Relaxed structures: Ta3B4

The amount of In in Ta3B4 was varied, by putting it in place of one Ta atom (7-fold site) in cells of 35 and 14 atoms. In each cell the atoms and the lattice relaxed.

Ta3B4 (Immm), relaxed in LDA (VASP):
{"group": "Immm", "cell": {"a": 3.11, "b": 3.258, "c": 13.912}, "sites": [["B", "4i", 0, 0, 0.4358], ["B", "4j", 0, 0.5, 0.1332], ["Ta", "2a", 0, 0, 0], ["Ta", "4j", 0, 0.5, 0.3146]]}

In substituting for Ta (7-fold site) in Ta3B4 (Immm), 6.67% In, relaxed in r2SCAN (our DFT code):
35
Lattice="-6.2384 -3.3126 0 3.1188 -6.6244 0 -4.6786 1.6559 7.0465" pbc="T T T"
Ta -3.115 -9.932 0
Ta -3.124 -6.629 0
Ta -3.109 -3.309 0
Ta -0.011 -3.316 0
B -1.552 -8.277 0.901
B -4.679 -4.969 0.898
B -1.564 -4.995 0.882
B 1.552 -4.972 0.901
B -1.556 -1.63 0.882
B -3.131 -5.012 1.832
B 0 -5.017 1.821
B -6.227 -4.925 1.832
B -3.119 -1.608 1.821
B -3.119 -8.281 1.865
Ta -4.704 -6.631 2.604
Ta -1.567 -6.64 2.611
Ta -4.654 -3.306 2.604
Ta -1.553 0.015 2.611
In -1.56 -3.312 2.751
Ta -6.236 -4.952 4.45
Ta -3.122 -4.985 4.45
Ta -6.238 -1.656 4.446
Ta -6.223 -8.292 4.466
Ta -3.135 -1.646 4.466
B -4.671 -6.617 5.16
B -7.803 -3.305 5.162
B -4.687 -3.321 5.16
B -4.673 -0.008 5.162
B -1.56 -3.312 5.287
B -6.233 -6.619 6.143
B -9.358 -3.313 6.141
B -6.243 -3.316 6.132
B -3.124 -3.318 6.143
B -6.234 0.003 6.132
Ta -4.679 -4.969 7.028

In substituting for Ta (7-fold site) in Ta3B4 (Immm), 6.67% In, relaxed in PBEsol (our DFT code):
35
Lattice="-6.2207 -3.297 0 3.11 -6.5934 0 -4.6654 1.6482 7.0237" pbc="T T T"
Ta -3.106 -9.887 -0.001
Ta -3.115 -6.598 -0.001
Ta -3.1 -3.293 0
Ta -0.01 -3.3 0
B -1.548 -8.24 0.9
B -1.559 -4.973 0.88
B -4.666 -4.945 0.897
B 1.548 -4.947 0.9
B -1.551 -1.621 0.88
B -3.123 -4.99 1.83
B 0.001 -4.994 1.818
B -6.208 -4.901 1.83
B -3.111 -1.6 1.818
B -3.111 -8.242 1.86
Ta -4.689 -6.6 2.598
Ta -1.562 -6.61 2.605
Ta -4.642 -3.291 2.598
Ta -1.548 0.016 2.605
In -1.555 -3.297 2.739
Ta -6.206 -8.252 4.449
Ta -3.113 -4.961 4.433
Ta -6.218 -4.929 4.433
Ta -6.221 -1.649 4.43
Ta -3.125 -1.639 4.449
B -4.659 -6.586 5.141
B -7.781 -3.29 5.142
B -4.673 -3.305 5.141
B -4.66 -0.007 5.142
B -1.555 -3.297 5.269
B -6.215 -6.588 6.123
B -9.331 -3.297 6.12
B -6.225 -3.3 6.112
B -3.116 -3.302 6.123
B -6.216 0.002 6.112
Ta -4.666 -4.945 7.006

In substituting for Ta (7-fold site) in Ta3B4 (Immm), 6.67% In, relaxed in r2SCAN+D3(BJ) (our DFT code):
35
Lattice="-6.2173 -3.2979 0 3.1085 -6.5956 0 -4.6629 1.6488 7.0198" pbc="T T T"
Ta -3.104 -9.889 0
Ta -3.113 -6.6 0
Ta -3.099 -3.294 0
Ta -0.01 -3.301 0
B -1.547 -8.241 0.898
B -1.558 -4.972 0.879
B 1.547 -4.95 0.898
B -4.663 -4.947 0.895
B -1.55 -1.624 0.879
B -3.12 -4.989 1.827
B 0 -4.994 1.816
B -6.206 -4.905 1.827
B -3.109 -1.602 1.816
B -3.109 -8.245 1.859
Ta -4.688 -6.602 2.595
Ta -1.561 -6.61 2.603
Ta -4.638 -3.291 2.595
Ta -1.547 0.015 2.603
In -1.554 -3.298 2.737
Ta -6.202 -8.254 4.447
Ta -3.111 -4.962 4.432
Ta -6.215 -4.931 4.432
Ta -6.217 -1.649 4.428
Ta -3.124 -1.639 4.447
B -4.655 -6.588 5.14
B -7.777 -3.29 5.142
B -4.671 -3.306 5.14
B -4.658 -0.008 5.142
B -1.554 -3.298 5.264
B -6.212 -6.59 6.12
B -9.326 -3.298 6.118
B -6.222 -3.301 6.11
B -3.114 -3.304 6.12
B -6.213 0.003 6.11
Ta -4.663 -4.947 7.002

In substituting for Ta (7-fold site) in Ta3B4 (Immm), 6.67% In, relaxed in HISS (our DFT code):
35
Lattice="-6.213 -3.2983 0 3.1059 -6.5953 0 -4.6595 1.6485 7.0058" pbc="T T T"
Ta -3.103 -9.889 0
Ta -3.111 -6.601 0
Ta -3.096 -3.295 0.001
Ta -0.01 -3.301 0.001
B -1.546 -8.241 0.896
B -1.557 -4.971 0.876
B 1.545 -4.95 0.896
B -4.66 -4.947 0.893
B -1.55 -1.625 0.876
B -3.117 -4.989 1.823
B 0 -4.994 1.813
B -6.203 -4.905 1.823
B -3.107 -1.602 1.813
B -3.107 -8.245 1.856
Ta -4.686 -6.602 2.588
Ta -1.56 -6.612 2.598
Ta -4.634 -3.292 2.588
Ta -1.546 0.016 2.598
In -1.553 -3.298 2.725
Ta -6.199 -8.254 4.44
Ta -3.108 -4.962 4.424
Ta -6.212 -4.933 4.424
Ta -6.213 -1.649 4.421
Ta -3.121 -1.64 4.44
B -4.651 -6.588 5.13
B -7.772 -3.29 5.132
B -4.669 -3.306 5.13
B -4.654 -0.009 5.132
B -1.553 -3.298 5.253
B -6.209 -6.59 6.108
B -9.319 -3.299 6.105
B -6.217 -3.302 6.097
B -3.11 -3.304 6.108
B -6.209 0.003 6.097
Ta -4.66 -4.947 6.987

In substituting for Ta (7-fold site) in Ta3B4 (Immm), 6.67% In, relaxed in HSE06 (our DFT code):
35
Lattice="-6.2337 -3.3079 0 3.1164 -6.6149 0 -4.6751 1.6535 7.0321" pbc="T T T"
Ta -3.113 -9.919 0
Ta -3.121 -6.62 0
Ta -3.107 -3.304 0.001
Ta -0.011 -3.311 0.001
B -1.551 -8.265 0.9
B -4.675 -4.962 0.897
B -1.563 -4.987 0.88
B 1.55 -4.965 0.9
B -1.555 -1.628 0.88
B -3.129 -5.005 1.83
B 0 -5.01 1.818
B -6.222 -4.918 1.83
B -3.117 -1.605 1.818
B -3.117 -8.269 1.863
Ta -4.702 -6.622 2.598
Ta -1.566 -6.631 2.607
Ta -4.649 -3.302 2.598
Ta -1.551 0.016 2.607
In -1.559 -3.308 2.741
Ta -3.119 -4.977 4.441
Ta -6.232 -4.946 4.441
Ta -6.234 -1.654 4.437
Ta -6.218 -8.279 4.457
Ta -3.133 -1.644 4.457
B -4.667 -6.607 5.148
B -7.798 -3.3 5.149
B -4.684 -3.316 5.148
B -4.669 -0.008 5.149
B -1.559 -3.308 5.276
B -6.229 -6.609 6.131
B -9.351 -3.308 6.127
B -6.238 -3.311 6.12
B -3.122 -3.314 6.131
B -6.229 0.003 6.12
Ta -4.675 -4.962 7.014

In substituting for Ta (7-fold site) in Ta3B4 (Immm), 16.7% In, relaxed in r2SCAN (our DFT code):
14
Lattice="-3.0904 3.3572 0 -3.093 -3.3596 0 1.5465 1.6798 7.1316" pbc="T T T"
B -4.635 1.67 0.885
B -1.548 1.686 0.885
B -3.092 -1.68 1.775
B -3.091 1.678 1.785
Ta -4.638 -0.002 2.627
In -1.546 -0.001 2.799
Ta -3.091 1.678 4.54
Ta 0.001 1.679 4.537
B -1.545 3.358 5.218
B -1.546 -0.001 5.355
B -3.098 -0.002 6.206
B -3.084 3.358 6.206
Ta -1.537 1.683 7.118
Ta 1.538 1.675 7.118

In substituting for Ta (7-fold site) in Ta3B4 (Immm), 16.7% In, relaxed in PBEsol (our DFT code):
14
Lattice="-3.085 3.3404 0 -3.0871 -3.3424 0 1.5435 1.6712 7.0974" pbc="T T T"
B -4.626 1.659 0.881
B -1.545 1.681 0.881
B -3.087 -1.672 1.775
B -3.086 1.67 1.785
Ta -4.629 -0.001 2.617
In -1.543 0 2.782
Ta -3.086 1.67 4.515
Ta 0.001 1.671 4.513
B -1.542 3.341 5.185
B -1.543 0 5.325
B -3.094 -0.002 6.175
B -3.077 3.342 6.175
Ta -1.534 1.674 7.085
Ta 1.535 1.668 7.085

In substituting for Ta (7-fold site) in Ta3B4 (Immm), 16.7% In, relaxed in LDA (VASP):
14
Lattice="-3.0688 3.3273 0 -3.0709 -3.3292 0 1.5354 1.6646 7.0627" pbc="T T T"
B -4.602 1.652 0.877
B -1.537 1.674 0.877
B -3.07 -1.665 1.763
B -3.069 1.663 1.773
Ta -4.605 -0.001 2.606
In -1.535 0 2.77
Ta -3.069 1.663 4.491
Ta 0.001 1.664 4.489
B -1.534 3.328 5.164
B -1.535 0 5.302
B -3.077 -0.002 6.144
B -3.061 3.329 6.144
Ta -1.526 1.668 7.051
Ta 1.527 1.661 7.051

In substituting for Ta (7-fold site) in Ta3B4 (Immm), 16.7% In, relaxed in r2SCAN+D3(BJ) (our DFT code):
14
Lattice="-3.0817 3.3426 0 -3.0841 -3.3448 0 1.5421 1.6724 7.097" pbc="T T T"
B -4.622 1.663 0.881
B -1.543 1.678 0.881
B -3.083 -1.673 1.772
B -3.082 1.671 1.782
Ta -4.624 -0.002 2.617
In -1.541 -0.001 2.781
Ta -3.082 1.671 4.515
Ta 0.001 1.672 4.512
B -1.54 3.343 5.191
B -1.541 -0.001 5.325
B -3.089 -0.002 6.176
B -3.076 3.344 6.176
Ta -1.533 1.676 7.084
Ta 1.534 1.668 7.084

In substituting for Ta (7-fold site) in Ta3B4 (Immm), 16.7% In, relaxed in HISS (our DFT code):
14
Lattice="-3.0779 3.3402 0 -3.0812 -3.3433 0 1.5406 1.6716 7.0835" pbc="T T T"
B -4.616 1.664 0.88
B -1.541 1.675 0.88
B -3.08 -1.672 1.77
B -3.079 1.669 1.779
Ta -4.619 -0.002 2.613
In -1.54 -0.001 2.766
Ta -3.079 1.669 4.505
Ta 0.001 1.671 4.502
B -1.538 3.341 5.186
B -1.54 -0.001 5.315
B -3.083 -0.002 6.164
B -3.074 3.34 6.164
Ta -1.53 1.675 7.071
Ta 1.532 1.667 7.071

In substituting for Ta (7-fold site) in Ta3B4 (Immm), 16.7% In, relaxed in HSE06 (our DFT code):
14
Lattice="-3.0886 3.3516 0 -3.0916 -3.3544 0 1.5458 1.6772 7.1119" pbc="T T T"
B -4.632 1.668 0.883
B -1.547 1.682 0.883
B -3.091 -1.678 1.774
B -3.089 1.675 1.783
Ta -4.635 -0.002 2.622
In -1.545 -0.001 2.784
Ta -3.089 1.675 4.526
Ta 0.001 1.677 4.523
B -1.544 3.352 5.204
B -1.545 -0.001 5.338
B -3.095 -0.002 6.189
B -3.083 3.352 6.189
Ta -1.536 1.68 7.099
Ta 1.537 1.673 7.099
